Relaxed structures: Pd2In3

In Pd2In3, every In atom was replaced by Zn, Ga or Tl. Each began in the structure of Pd2In3, and the atoms and the lattice relaxed within its symmetry.

Pd2In3 (P-3m1), relaxed in rVV10 (VASP):
{"group": "P-3m1", "cell": {"a": 4.658, "c": 5.664}, "sites": [["In", "1a", 0, 0, 0], ["In", "2d", "1/3", "2/3", 0.644], ["Pd", "2d", "1/3", "2/3", 0.1491]]}

Pd2In3 (P-3m1), relaxed in rMS-RPBEl (VASP):
{"group": "P-3m1", "cell": {"a": 4.563, "c": 5.561}, "sites": [["In", "1a", 0, 0, 0], ["In", "2d", "1/3", "2/3", 0.6446], ["Pd", "2d", "1/3", "2/3", 0.1482]]}

Pd2In3 (P-3m1), relaxed in HSE03 (our DFT code):
{"group": "P-3m1", "cell": {"a": 4.565, "c": 5.564}, "sites": [["In", "1a", 0, 0, 0], ["In", "2d", "1/3", "2/3", 0.6455], ["Pd", "2d", "1/3", "2/3", 0.1497]]}

Pd2In3 (P-3m1), relaxed in optB88-vdW (CP2K):
{"group": "P-3m1", "cell": {"a": 4.636, "c": 5.64}, "sites": [["In", "1a", 0, 0, 0], ["In", "2d", "1/3", "2/3", 0.6441], ["Pd", "2d", "1/3", "2/3", 0.1493]]}

Pd2Zn3 (P-3m1), relaxed in rVV10 (VASP):
{"group": "P-3m1", "cell": {"a": 4.309, "c": 5.247}, "sites": [["Pd", "2d", "1/3", "2/3", 0.158], ["Zn", "1a", 0, 0, 0], ["Zn", "2d", "1/3", "2/3", 0.6467]]}

Pd2Zn3 (P-3m1), relaxed in r2SCAN+D3(BJ) (our DFT code):
{"group": "P-3m1", "cell": {"a": 4.188, "c": 5.116}, "sites": [["Pd", "2d", "1/3", "2/3", 0.1583], ["Zn", "1a", 0, 0, 0], ["Zn", "2d", "1/3", "2/3", 0.6476]]}

Pd2Zn3 (P-3m1), relaxed in rMS-RPBEl (VASP):
{"group": "P-3m1", "cell": {"a": 4.232, "c": 5.141}, "sites": [["Pd", "2d", "1/3", "2/3", 0.1528], ["Zn", "1a", 0, 0, 0], ["Zn", "2d", "1/3", "2/3", 0.6435]]}

Pd2Zn3 (P-3m1), relaxed in HSE06 (our DFT code):
{"group": "P-3m1", "cell": {"a": 4.271, "c": 5.159}, "sites": [["Pd", "2d", "1/3", "2/3", 0.1569], ["Zn", "1a", 0, 0, 0], ["Zn", "2d", "1/3", "2/3", 0.6505]]}

Pd2Zn3 (P-3m1), relaxed in HSE03 (our DFT code):
{"group": "P-3m1", "cell": {"a": 4.274, "c": 5.162}, "sites": [["Pd", "2d", "1/3", "2/3", 0.1568], ["Zn", "1a", 0, 0, 0], ["Zn", "2d", "1/3", "2/3", 0.6502]]}

Pd2Zn3 (P-3m1), relaxed in optB88-vdW (CP2K):
{"group": "P-3m1", "cell": {"a": 4.289, "c": 5.23}, "sites": [["Pd", "2d", "1/3", "2/3", 0.157], ["Zn", "1a", 0, 0, 0], ["Zn", "2d", "1/3", "2/3", 0.6458]]}

Pd2Ga3 (P-3m1), relaxed in rVV10 (VASP):
{"group": "P-3m1", "cell": {"a": 4.355, "c": 5.315}, "sites": [["Ga", "1a", 0, 0, 0], ["Ga", "2d", "1/3", "2/3", 0.6384], ["Pd", "2d", "1/3", "2/3", 0.1521]]}

Pd2Ga3 (P-3m1), relaxed in r2SCAN+D3(BJ) (our DFT code):
{"group": "P-3m1", "cell": {"a": 4.214, "c": 5.175}, "sites": [["Ga", "1a", 0, 0, 0], ["Ga", "2d", "1/3", "2/3", 0.6385], ["Pd", "2d", "1/3", "2/3", 0.1529]]}

Pd2Ga3 (P-3m1), relaxed in rMS-RPBEl (VASP):
{"group": "P-3m1", "cell": {"a": 4.254, "c": 5.187}, "sites": [["Ga", "1a", 0, 0, 0], ["Ga", "2d", "1/3", "2/3", 0.6401], ["Pd", "2d", "1/3", "2/3", 0.1513]]}

Pd2Ga3 (P-3m1), relaxed in HSE06 (our DFT code):
{"group": "P-3m1", "cell": {"a": 4.244, "c": 5.211}, "sites": [["Ga", "1a", 0, 0, 0], ["Ga", "2d", "1/3", "2/3", 0.6392], ["Pd", "2d", "1/3", "2/3", 0.1519]]}

Pd2Ga3 (P-3m1), relaxed in HSE03 (our DFT code):
{"group": "P-3m1", "cell": {"a": 4.248, "c": 5.218}, "sites": [["Ga", "1a", 0, 0, 0], ["Ga", "2d", "1/3", "2/3", 0.6393], ["Pd", "2d", "1/3", "2/3", 0.1523]]}

Pd2Ga3 (P-3m1), relaxed in optB88-vdW (CP2K):
{"group": "P-3m1", "cell": {"a": 4.332, "c": 5.298}, "sites": [["Ga", "1a", 0, 0, 0], ["Ga", "2d", "1/3", "2/3", 0.6389], ["Pd", "2d", "1/3", "2/3", 0.1525]]}

Pd2Tl3 (P-3m1), relaxed in PBEsol (our DFT code):
{"group": "P-3m1", "cell": {"a": 4.706, "c": 5.609}, "sites": [["Pd", "2d", "1/3", "2/3", 0.1375], ["Tl", "1a", 0, 0, 0], ["Tl", "2d", "1/3", "2/3", 0.6398]]}

Pd2Tl3 (P-3m1), relaxed in rVV10 (VASP):
{"group": "P-3m1", "cell": {"a": 4.865, "c": 5.792}, "sites": [["Pd", "2d", "1/3", "2/3", 0.1394], ["Tl", "1a", 0, 0, 0], ["Tl", "2d", "1/3", "2/3", 0.6412]]}

Pd2Tl3 (P-3m1), relaxed in r2SCAN+D3(BJ) (our DFT code):
{"group": "P-3m1", "cell": {"a": 4.729, "c": 5.628}, "sites": [["Pd", "2d", "1/3", "2/3", 0.1386], ["Tl", "1a", 0, 0, 0], ["Tl", "2d", "1/3", "2/3", 0.6401]]}

Pd2Tl3 (P-3m1), relaxed in rMS-RPBEl (VASP):
{"group": "P-3m1", "cell": {"a": 4.765, "c": 5.629}, "sites": [["Pd", "2d", "1/3", "2/3", 0.1347], ["Tl", "1a", 0, 0, 0], ["Tl", "2d", "1/3", "2/3", 0.6385]]}

Pd2Tl3 (P-3m1), relaxed in HSE06 (our DFT code):
{"group": "P-3m1", "cell": {"a": 4.776, "c": 5.634}, "sites": [["Pd", "2d", "1/3", "2/3", 0.1375], ["Tl", "1a", 0, 0, 0], ["Tl", "2d", "1/3", "2/3", 0.6414]]}

Pd2Tl3 (P-3m1), relaxed in HSE03 (our DFT code):
{"group": "P-3m1", "cell": {"a": 4.781, "c": 5.647}, "sites": [["Pd", "2d", "1/3", "2/3", 0.1379], ["Tl", "1a", 0, 0, 0], ["Tl", "2d", "1/3", "2/3", 0.6416]]}

Pd2Tl3 (P-3m1), relaxed in optB88-vdW (CP2K):
{"group": "P-3m1", "cell": {"a": 4.851, "c": 5.771}, "sites": [["Pd", "2d", "1/3", "2/3", 0.138], ["Tl", "1a", 0, 0, 0], ["Tl", "2d", "1/3", "2/3", 0.6406]]}
